Relaxed structures: InGa3P3Sb

Films of InGa3P3Sb with (11-20) faces were cut to different thicknesses. Each has the bulk's composition, and bare surfaces. Indices refer to the conventional cell of the ordered crystal (P3m1). The in-plane lattice was held at the bulk's, and all atoms relaxed.

The (11-20) surface of InGa3P3Sb (P3m1), 4.0 Å film, relaxed in r2SCAN:
16
Lattice="13.3687 0 0 0 7.0072 0 0 0 15.0158" pbc="T T F"
Sb 0.957 3.485 6.036
P 11.082 5.814 6.225
P 7.54 3.667 6.489
P 4.339 5.695 6.531
Ga 3.305 3.721 7.143
Ga 13.192 5.564 7.127
In 9.918 3.85 7.232
Ga 6.511 5.576 7.257
In 9.918 0.346 7.784
Ga 6.511 2.072 7.759
Ga 3.305 0.218 7.872
Ga 13.192 2.06 7.889
P 7.54 0.164 8.526
P 4.339 2.191 8.485
P 11.082 2.31 8.79
Sb 0.957 6.989 8.98

The (11-20) surface of InGa3P3Sb (P3m1), 4.0 Å film, relaxed in PBEsol:
16
Lattice="13.3228 0 0 0 6.9822 0 0 0 15.0158" pbc="T T F"
Sb 0.957 3.491 6.025
P 11.044 5.774 6.218
P 7.516 3.661 6.466
P 4.325 5.67 6.503
Ga 3.294 3.703 7.156
In 9.879 3.826 7.248
Ga 13.145 5.548 7.153
Ga 6.49 5.565 7.263
In 9.879 0.334 7.767
Ga 6.49 2.074 7.753
Ga 3.294 0.212 7.859
Ga 13.145 2.057 7.863
P 4.325 2.179 8.513
P 7.516 0.17 8.55
P 11.044 2.283 8.797
Sb 0.957 0 8.991

The (11-20) surface of InGa3P3Sb (P3m1), 6.0 Å film, relaxed in r2SCAN:
24
Lattice="13.3687 0 0 0 7.0072 0 0 0 17.0316" pbc="T T F"
Sb 0.924 3.279 6.082
P 10.94 5.987 6.231
P 7.386 3.411 6.431
P 4.318 5.917 6.467
Ga 13.134 5.506 6.734
In 9.822 3.836 6.792
Ga 3.345 3.847 6.925
Ga 6.511 5.485 6.991
Sb 0.953 0.029 8.516
P 7.524 0.027 8.516
P 4.322 2.326 8.516
Ga 6.749 2.394 8.516
P 11.012 2.363 8.516
Ga 0.036 2.524 8.516
In 10.165 6.938 8.516
Ga 3.646 6.964 8.516
Ga 6.511 5.485 10.04
Ga 3.345 3.847 10.106
In 9.822 3.836 10.24
Ga 13.134 5.506 10.297
P 7.386 3.411 10.6
P 4.318 5.917 10.565
P 10.94 5.987 10.8
Sb 0.924 3.279 10.95

The (11-20) surface of InGa3P3Sb (P3m1), 6.0 Å film, relaxed in PBEsol:
24
Lattice="13.3228 0 0 0 6.9822 0 0 0 17.0316" pbc="T T F"
Sb 0.921 3.258 6.085
P 10.897 5.968 6.231
P 7.357 3.389 6.423
P 4.298 5.906 6.454
In 9.781 3.828 6.817
Ga 13.088 5.478 6.761
Ga 3.331 3.838 6.943
Ga 6.487 5.46 7.005
Sb 0.959 0.046 8.516
P 7.503 0.034 8.516
P 4.316 2.312 8.516
P 10.975 2.342 8.516
Ga 6.736 2.397 8.516
Ga 0.035 2.544 8.516
Ga 3.647 6.928 8.516
In 10.13 6.894 8.516
Ga 6.487 5.46 10.027
Ga 3.331 3.838 10.089
In 9.781 3.828 10.215
Ga 13.088 5.478 10.27
P 7.357 3.389 10.609
P 4.298 5.906 10.577
P 10.897 5.968 10.8
Sb 0.921 3.258 10.947

The (11-20) surface of InGa3P3Sb (P3m1), 8.1 Å film, relaxed in r2SCAN:
32
Lattice="13.3687 0 0 0 7.0072 0 0 0 19.0474" pbc="T T F"
Sb 0.955 3.318 5.959
P 10.946 5.936 6.179
P 7.357 3.463 6.488
P 4.29 5.874 6.579
Ga 13.127 5.462 6.77
In 9.779 3.86 6.891
Ga 3.3 3.82 7.04
Ga 6.465 5.487 7.163
Ga 13.338 2.45 8.281
In 10.115 6.975 8.361
Sb 0.906 0.014 8.528
P 4.317 2.313 8.547
Ga 6.729 2.362 8.484
P 10.977 2.357 8.503
Ga 3.575 7.003 8.518
P 7.511 0.036 8.565
Sb 0.906 3.518 10.519
Ga 3.575 3.499 10.53
P 7.511 3.54 10.482
P 4.317 5.816 10.501
P 10.977 5.86 10.544
Ga 6.729 5.866 10.563
In 10.115 3.471 10.686
Ga 13.338 5.954 10.767
Ga 6.465 1.983 11.884
Ga 3.3 0.316 12.007
In 9.779 0.356 12.156
Ga 13.127 1.958 12.278
P 4.29 2.371 12.469
P 7.357 6.967 12.559
P 10.946 2.432 12.868
Sb 0.955 6.821 13.089

The (11-20) surface of InGa3P3Sb (P3m1), 8.1 Å film, relaxed in PBEsol:
32
Lattice="13.3228 0 0 0 6.9822 0 0 0 19.0474" pbc="T T F"
Sb 0.957 3.303 5.952
P 10.908 5.913 6.187
P 7.325 3.446 6.487
P 4.265 5.862 6.579
Ga 13.082 5.425 6.808
In 9.734 3.856 6.926
Ga 3.281 3.81 7.066
Ga 6.436 5.462 7.19
Ga 13.292 2.456 8.269
In 10.084 6.939 8.368
Sb 0.904 0.023 8.547
P 10.939 2.341 8.509
Ga 6.716 2.359 8.493
Ga 3.567 6.976 8.531
P 7.494 0.043 8.572
P 4.311 2.298 8.552
Sb 0.904 3.514 10.501
Ga 3.567 3.485 10.517
P 7.494 3.534 10.475
P 4.311 5.789 10.496
P 10.939 5.832 10.538
Ga 6.716 5.85 10.554
In 10.084 3.448 10.679
Ga 13.292 5.947 10.779
Ga 6.436 1.971 11.857
Ga 3.281 0.319 11.981
In 9.734 0.365 12.121
Ga 13.082 1.934 12.239
P 4.265 2.37 12.469
P 7.325 6.937 12.56
P 10.908 2.422 12.861
Sb 0.957 6.794 13.096

The (11-20) surface of InGa3P3Sb (P3m1), 10.1 Å film, relaxed in r2SCAN:
40
Lattice="13.3687 0 0 0 7.0072 0 0 0 21.0632" pbc="T T F"
Sb 0.958 3.295 5.965
P 10.913 5.946 6.161
P 7.327 3.448 6.533
P 4.282 5.884 6.601
Ga 13.109 5.458 6.682
In 9.757 3.861 6.844
Ga 3.287 3.834 7.066
Ga 6.447 5.479 7.184
Ga 13.345 2.444 8.294
Sb 0.91 0.014 8.401
P 10.978 2.339 8.426
In 10.09 6.966 8.371
P 7.497 0.048 8.576
P 4.3 2.311 8.589
Ga 6.704 2.367 8.55
Ga 3.572 6.994 8.558
Sb 0.908 3.496 10.532
Ga 3.576 3.531 10.532
P 7.469 3.505 10.532
In 10.06 3.465 10.532
P 4.327 5.853 10.532
Ga 6.745 5.854 10.532
P 10.915 5.861 10.532
Ga 13.266 5.891 10.532
P 7.497 0.048 12.487
P 4.3 2.311 12.474
Ga 6.704 2.367 12.513
Ga 3.572 6.994 12.505
P 10.978 2.339 12.637
Sb 0.91 0.014 12.662
In 10.09 6.966 12.692
Ga 13.345 2.444 12.769
Ga 6.447 5.479 13.879
Ga 3.287 3.834 13.998
In 9.757 3.861 14.219
Ga 13.109 5.458 14.382
P 7.327 3.448 14.53
P 4.282 5.884 14.463
P 10.913 5.946 14.902
Sb 0.958 3.295 15.098

The (11-20) surface of InGa3P3Sb (P3m1), 10.1 Å film, relaxed in PBEsol:
40
Lattice="13.3228 0 0 0 6.9822 0 0 0 21.0632" pbc="T T F"
Sb 0.957 3.274 5.973
P 10.871 5.926 6.172
P 7.296 3.43 6.535
P 4.257 5.871 6.601
Ga 13.061 5.424 6.714
In 9.714 3.857 6.885
Ga 3.265 3.827 7.097
Ga 6.416 5.453 7.213
Ga 13.3 2.45 8.301
Sb 0.911 0.021 8.409
P 10.94 2.323 8.436
In 10.056 6.931 8.38
P 7.477 0.055 8.584
P 4.29 2.297 8.597
Ga 6.688 2.364 8.559
Ga 3.565 6.966 8.57
In 10.027 3.447 10.532
Sb 0.913 3.489 10.532
Ga 3.575 3.52 10.532
P 7.449 3.496 10.532
P 4.321 5.829 10.532
Ga 6.733 5.833 10.532
P 10.873 5.835 10.532
Ga 13.22 5.876 10.532
P 7.477 0.055 12.479
P 4.29 2.297 12.466
Ga 6.688 2.364 12.504
Ga 3.565 6.966 12.494
P 10.94 2.323 12.627
Sb 0.911 0.021 12.655
In 10.056 6.931 12.684
Ga 13.3 2.45 12.762
Ga 6.416 5.453 13.85
Ga 3.265 3.827 13.966
In 9.714 3.857 14.178
Ga 13.061 5.424 14.349
P 7.296 3.43 14.528
P 4.257 5.871 14.462
P 10.871 5.926 14.891
Sb 0.957 3.274 15.09
